Relaxed structures: TeS

In TeS, one Te atom in 16 (site 2 of 2) was replaced by P, I or Bi. All runs used one cell of 32 atoms, in which the atoms and the lattice relaxed.

TeS (P212121), relaxed in r2SCAN+D3(BJ):
{"group": "P2_12_12_1", "cell": {"a": 6.64, "b": 7.513, "c": 10.442}, "sites": [["S", "4a", 0.0753, 0.4416, 0.4477], ["S", "4a", 0.129, 0.9181, 0.3865], ["Te", "4a", 0.2212, 0.9639, 0.6068], ["Te", "4a", 0.2448, 0.3646, 0.8082]]}

TeS (P212121), relaxed in rVV10:
{"group": "P2_12_12_1", "cell": {"a": 6.674, "b": 7.397, "c": 10.514}, "sites": [["S", "4a", 0.0887, 0.5681, 0.5498], ["S", "4a", 0.1361, 0.0787, 0.6209], ["Te", "4a", 0.2251, 0.0337, 0.3969], ["Te", "4a", 0.2366, 0.6249, 0.1987]]}

TeS (P212121), relaxed in r2SCAN+D3(BJ)-ATM:
{"group": "P2_12_12_1", "cell": {"a": 6.674, "b": 7.618, "c": 10.414}, "sites": [["S", "4a", 0.0712, 0.9439, 0.4477], ["S", "4a", 0.1268, 0.4147, 0.3864], ["Te", "4a", 0.2197, 0.4645, 0.6069], ["Te", "4a", 0.2478, 0.8643, 0.8089]]}

P substituting for Te (site 2 of 2) in TeS (P212121), 1 in 16, relaxed in r2SCAN+D3(BJ):
32
Lattice="-6.5226 7.309 -0.0731 -6.5611 -7.3459 -0.0605 6.647 0.0092 10.5416" pbc="T T T"
S -3.846 -4.094 0.468
S -3.898 3.211 0.51
Te -8.085 -3.425 0.973
Te -8.008 3.956 1.003
S -10.743 -0.561 1.142
S -4.289 -0.56 1.223
Te -5.051 -2.74 1.99
Te -4.998 4.643 2.05
Te -7.972 1.007 3.107
Te -1.464 0.931 3.168
S -2.443 -4.241 3.995
S -2.232 3.066 4.038
Te -5.002 0.275 4.183
Te 1.571 0.269 4.199
S -9.148 -0.525 4.491
S -2.628 -0.518 4.64
S -5.765 -3.396 5.777
S 0.565 -3.177 5.777
Te -2.232 -4.099 6.387
Te -1.648 3.271 6.357
S -5.486 0.618 6.504
S 1.259 0.729 6.572
P 1.83 2.694 7.105
Te -4.743 2.869 7.174
Te -1.623 -1.031 8.334
Te -1.569 6.3 8.375
S -0.837 -3.162 9.215
S -0.689 4.21 9.25
Te -4.643 -0.277 9.36
Te 1.866 -0.24 9.43
S -0.522 0.431 9.847
S -0.514 -6.875 9.885

P substituting for Te (site 2 of 2) in TeS (P212121), 1 in 16, relaxed in rVV10:
32
Lattice="-6.5473 7.2212 -0.0502 -6.6493 -7.3144 -0.0584 6.6842 0.0527 10.5448" pbc="T T T"
S -3.939 -4.148 0.459
S -3.973 3.111 0.529
Te -8.176 -3.452 0.957
Te -8.049 3.861 0.99
S -10.874 -0.593 1.251
S -4.354 -0.583 1.317
Te -5.132 -2.825 2.077
Te -5.054 4.518 2.164
Te -8.02 0.865 3.059
Te -1.465 0.856 3.106
S -2.424 -4.201 3.916
S -2.249 3.058 3.971
Te -5.054 0.235 4.223
Te 1.557 0.29 4.224
S -9.203 -0.601 4.565
S -2.596 -0.569 4.685
S -5.782 -3.317 5.765
S 0.633 -3.049 5.763
Te -1.669 3.269 6.345
Te -2.193 -4.031 6.355
S -5.542 0.603 6.594
S 1.28 0.771 6.664
P 1.893 2.773 7.157
Te -4.736 2.899 7.269
Te -1.696 -0.942 8.261
Te -1.613 6.314 8.309
S -0.926 -3.153 9.142
S -0.703 4.163 9.185
Te -4.726 -0.264 9.413
Te 1.848 -0.205 9.468
S -0.648 -6.77 9.907
S -0.613 0.47 9.891

I substituting for Te (site 2 of 2) in TeS (P212121), 1 in 16, relaxed in r2SCAN+D3(BJ):
32
Lattice="-6.5476 7.2174 0.3305 -6.5796 -7.2434 0.1422 6.1958 0.1652 10.4292" pbc="T T T"
S -4.089 -4.085 0.831
S -4.057 3.136 0.835
Te -8.201 -3.444 1.445
S -4.676 -0.516 1.506
Te -8.234 3.829 1.532
S -11.061 -0.55 1.578
Te -5.226 -2.734 2.394
Te -5.092 4.541 2.425
Te -1.785 0.718 3.349
Te -8.233 0.926 3.434
S -1.922 -4.019 3.747
Te 1.312 0.424 4.085
S -2.02 2.944 4.261
Te -5.473 0.315 4.523
S -2.918 -0.548 4.975
S -9.391 -0.297 5.097
Te -0.398 -2.121 5.992
S -4.82 3.967 5.987
S 0.609 0.048 6.378
S -5.852 -2.857 6.461
Te -1.326 3.299 6.609
S -6.242 0.767 6.783
I -3.88 -4.21 7.108
Te -4.743 2.41 7.824
Te 3.857 -0.713 8.388
Te -2.562 -1.089 8.72
S -2.083 4.273 9.303
S -1.403 -3.034 9.566
Te -5.589 -0.348 9.723
Te 0.889 0.058 9.66
S 5.237 0.525 9.87
S -1.531 0.609 10.043

I substituting for Te (site 2 of 2) in TeS (P212121), 1 in 16, relaxed in rVV10:
32
Lattice="-6.5637 7.0033 0.2816 -6.7472 -7.1673 0.1516 6.3174 0.1839 10.4782" pbc="T T T"
S -4.089 -4.107 0.792
S -3.987 2.963 0.765
Te -8.243 -3.479 1.466
Te -8.189 3.657 1.535
S -11.284 -0.635 1.599
S -4.825 -0.514 1.563
Te -5.273 -2.829 2.438
Te -5.076 4.289 2.433
Te -1.846 0.658 3.266
Te -8.313 0.623 3.361
S -1.918 -3.993 3.692
Te 1.26 0.429 4.048
S -2.054 2.911 4.18
Te -5.571 0.144 4.623
S -2.904 -0.666 4.971
S -9.552 -0.526 5.043
S -4.752 3.77 5.966
Te -0.37 -2.119 6.07
S 0.6 0.115 6.429
S -5.785 -2.858 6.513
Te -1.166 3.355 6.667
S -6.429 0.733 6.9
I -3.675 -4.321 7.04
Te -4.713 2.275 7.931
Te 3.817 -0.485 8.373
Te -2.654 -1.158 8.704
S -2.23 4.158 9.1
S -1.298 -3.003 9.574
Te -5.717 -0.453 9.738
Te 0.784 0.176 9.742
S 5.236 0.539 10.024
S -1.681 0.67 10.036

Bi substituting for Te (site 2 of 2) in TeS (P212121), 1 in 16, relaxed in r2SCAN+D3(BJ):
32
Lattice="-6.6153 7.4207 -0.0881 -6.6843 -7.4881 0.0204 6.7029 -0.0476 10.3594" pbc="T T T"
S -3.819 -4.185 0.557
S -3.842 3.233 0.554
Te -8.158 -3.516 1.059
S -10.844 -0.659 1.133
Te -8.103 3.982 1.088
S -4.283 -0.63 1.175
Te -5.08 -2.764 1.989
Te -5.003 4.734 2.012
Te -8.229 0.943 3.114
Te -1.562 0.88 3.117
S -2.368 3.027 3.904
S -2.619 -4.416 3.981
Te 1.523 0.231 4.141
Te -5.161 0.259 4.079
S -9.4 -0.56 4.538
S -2.803 -0.521 4.58
S 0.68 -3.264 5.577
S -6.079 -3.27 5.71
Te -1.686 3.395 6.179
Te -2.134 -4.164 6.333
S 0.986 0.538 6.449
S -5.671 0.628 6.392
Te -4.844 2.858 7.02
Bi 1.803 2.811 7.413
Te -1.685 -1.156 8.209
Te -1.604 6.364 8.253
S -0.913 -3.29 9.091
S -0.769 4.258 9.138
Te -4.741 -0.376 9.183
Te 1.87 -0.414 9.189
S -0.509 0.278 9.703
S -0.497 -7.073 9.808

Bi substituting for Te (site 2 of 2) in TeS (P212121), 1 in 16, relaxed in rVV10:
32
Lattice="-6.5948 7.2963 -0.1182 -6.7829 -7.4686 0.0511 6.7411 -0.0357 10.3995" pbc="T T T"
S -3.868 3.084 0.511
S -3.93 -4.25 0.551
Te -8.214 -3.566 1.047
Te -8.118 3.84 1.039
S -10.975 -0.747 1.223
S -4.362 -0.649 1.268
Te -5.165 -2.847 2.086
Te -5.033 4.554 2.062
Te -8.233 0.74 3.038
Te -1.519 0.735 3.047
S -2.335 2.966 3.8
S -2.616 -4.404 3.924
Te -5.181 0.188 4.129
Te 1.534 0.21 4.202
S -9.375 -0.702 4.599
S -2.728 -0.597 4.647
S 0.773 -3.162 5.647
S -6.1 -3.231 5.697
Te -1.656 3.345 6.121
Te -2.102 -4.134 6.323
S -5.693 0.55 6.5
S 1.005 0.562 6.562
Te -4.783 2.814 7.139
Bi 1.897 2.895 7.476
Te -1.758 -1.107 8.185
Te -1.634 6.308 8.175
S -0.954 -3.302 9.062
S -0.792 4.127 9.06
Te -4.815 -0.442 9.253
Te 1.841 -0.401 9.262
S -0.617 0.306 9.782
S -0.68 -7.013 9.902

Bi substituting for Te (site 2 of 2) in TeS (P212121), 1 in 16, relaxed in r2SCAN+D3(BJ)-ATM:
32
Lattice="-6.6487 7.5038 -0.0893 -6.6946 -7.5512 0.0189 6.7272 -0.0583 10.3578" pbc="T T T"
S -3.815 -4.207 0.558
S -3.851 3.28 0.557
Te -8.179 -3.544 1.058
S -10.863 -0.668 1.127
Te -8.135 4.031 1.088
S -4.287 -0.644 1.169
Te -5.083 -2.779 1.979
Te -5.016 4.79 2.004
Te -1.58 0.894 3.124
Te -8.27 0.976 3.12
S -2.381 3.043 3.906
S -2.634 -4.468 3.982
Te 1.524 0.225 4.138
Te -5.185 0.27 4.078
S -9.447 -0.535 4.534
S -2.833 -0.511 4.576
S 0.668 -3.311 5.569
S -6.098 -3.306 5.708
Te -1.696 3.437 6.177
Te -2.146 -4.196 6.332
S 0.978 0.552 6.442
S -5.697 0.662 6.388
Te -4.876 2.897 7.005
Bi 1.795 2.827 7.404
Te -1.675 -1.173 8.215
Te -1.6 6.428 8.264
S -0.905 -3.307 9.091
S -0.768 4.319 9.141
Te -4.742 -0.37 9.179
Te 1.886 -0.418 9.182
S -0.488 0.267 9.697
S -0.458 -7.151 9.807
